Tetragonal Y4Rh3Pd from first principles

The starting structure is a calculated one from the Alexandria database (agm005926976).

We optimised the atoms and lattice with plane-wave r2SCAN in our DFT code, keeping the symmetry. For comparison we relaxed it with the hybrid HSE06 (our DFT code) and PBEsol (our DFT code).

Computing times, on virtual CPUs of a shared AMD EPYC server
Method | k-points | One run
r2SCAN (our DFT code) | 8×8×5 | 40 s on 1 CPU
PBEsol (our DFT code) | 8×8×5 | 26 s on 1 CPU
rMS-RPBEl (VASP) | 8×8×5 | not given
r2SCAN+SOC (our DFT code) | 8×8×5 | 56 s on 2 CPUs
HISS (our DFT code) | 7×7×4 | 37 s on 6 CPUs
HSE06 (our DFT code) | 7×7×4 | 34 s on 6 CPUs
One run is the wall time to compute the 8-atom cell from scratch, at fixed geometry with those k-points, plus any analysis of its bands, orbitals and charges, which differs between methods.

The resistivity is only the part that phonons cause in a perfect, ordered crystal, by the Boltzmann equation with harmonic phonons and no thermal expansion. In tests, half of 74 compounds measured 1.1 to 2 times r2SCAN's value, or 1.2 to 2.1 times PBEsol's, in part from their defects. A quarter measured more, carbides often several times as much, and a few about a third less than was computed. The mean over directions is the inverse of the mean conductivity, and is near a polycrystal's value. HSE06 tends to make a metal's bands too wide and its moments too large, so a GGA is often nearer to measurement.

The crystal is tetragonal (P4/mmm). Its primitive cell in JSON:
{"lattice_angstrom": [[4.8301, 0.0, 0.0], [0.0, 4.8301, 0.0], [0.0, 0.0, 6.9578]], "species": ["Y", "Y", "Y", "Y", "Rh", "Rh", "Rh", "Pd"], "fractional": [[0.0, 0.5, 0.2468], [0.0, 0.5, 0.7532], [0.5, 0.0, 0.2468], [0.5, 0.0, 0.7532], [0.0, 0.0, 0.0], [0.0, 0.0, 0.5], [0.5, 0.5, 0.0], [0.5, 0.5, 0.5]]}

Method | Formation energy (eV/atom) | Volume per atom (Å³) | Resistivity from phonons at 300 K (mean over directions), in μΩ cm | Bulk modulus (GPa)
r2SCAN | −0.897 | 20.29 | 9.10 | n/a
HSE06 | −1.032 | 20.23 | n/a | 110
PBEsol | −0.818 | 19.70 | 9.72 | 115

It has no band gap in r2SCAN. It has none in HISS or HSE06 either.

At 0 K, r2SCAN finds no imaginary vibration in a supercell of 144 atoms.